Crystal record: Hf3WCo2Ge3 (Amm2)

Hf3WCo2Ge3 was built from Ti3WCo2Ge3 (Amm2; itself made from TiCoGe by substitution) by replacing Ti by Hf.

We optimised the atoms and lattice with plane-wave PBEsol in our DFT code, keeping the symmetry. For comparison we relaxed it with the hybrid HSE06 (our DFT code), the machine-learned potential SevenNet-l3i5 and r2SCAN (VASP).

Computing times, on virtual CPUs of a shared AMD EPYC server
Method | k-points | One run
PBEsol (our DFT code) | 10×6×6 | 92 s on 1 CPU
HLE17 (VASP) | 10×6×6 | not given
r2SCAN (VASP) | 10×6×6 | not given
HSE06 (our DFT code) | 10×6×6 | 3.7 min on 12 CPUs
HISS (our DFT code) | 10×6×6 | 2.3 min on 12 CPUs
SevenNet-l3i5 | n/a | under 1 s on 1 CPU
One run is the wall time to compute the 9-atom cell from scratch, at fixed geometry with those k-points, plus any analysis of its bands, orbitals and charges, which differs between methods.

The properties listed below are for a state with no moment on Co. HSE06 tends to make a metal's bands too wide and its moments too large, so a GGA is often nearer to measurement. The density of states is a broadened average over interpolated bands, and can be 20% or more from the value at the Fermi level itself.

data_Hf3WCo2Ge3
_symmetry_space_group_name_H-M 'Amm2'
_symmetry_Int_Tables_number 38
_cell_length_a 3.648
_cell_length_b 11.204
_cell_length_c 6.777
_cell_angle_alpha 90
_cell_angle_beta 90
_cell_angle_gamma 90
loop_
_atom_site_label
_atom_site_fract_x
_atom_site_fract_y
_atom_site_fract_z
Hf1 0.5 0 0.5854
Hf2 0.5 0.2032 0.2168
Co1 0 0.3769 0.3749
Ge1 0 0.3277 0.0101
Ge2 0.5 0 0.9728
W1 0 0 0.2384

Property | Method and value
Formation energy (eV/atom) | PBEsol gives −0.616, HSE06 gives −0.461, SevenNet-l3i5 gives −0.612, r2SCAN gives −0.547
Volume per atom (Å³) | PBEsol gives 15.39, HSE06 gives 15.63, SevenNet-l3i5 gives 15.94, r2SCAN gives 15.59
Bulk modulus (GPa) | SevenNet-l3i5 gives 169
Density of states at E_F (states/eV per atom) | PBEsol gives 0.54, HSE06 gives 0.32, r2SCAN gives 0.50

It has no band gap in PBEsol, and the states at the Fermi level are mainly Co d and Hf d. It has none in HSE06 or HISS either.

At 0 K, SevenNet-l3i5 finds it unstable, with imaginary vibration in a supercell of 72 atoms (down to 26i cm⁻¹).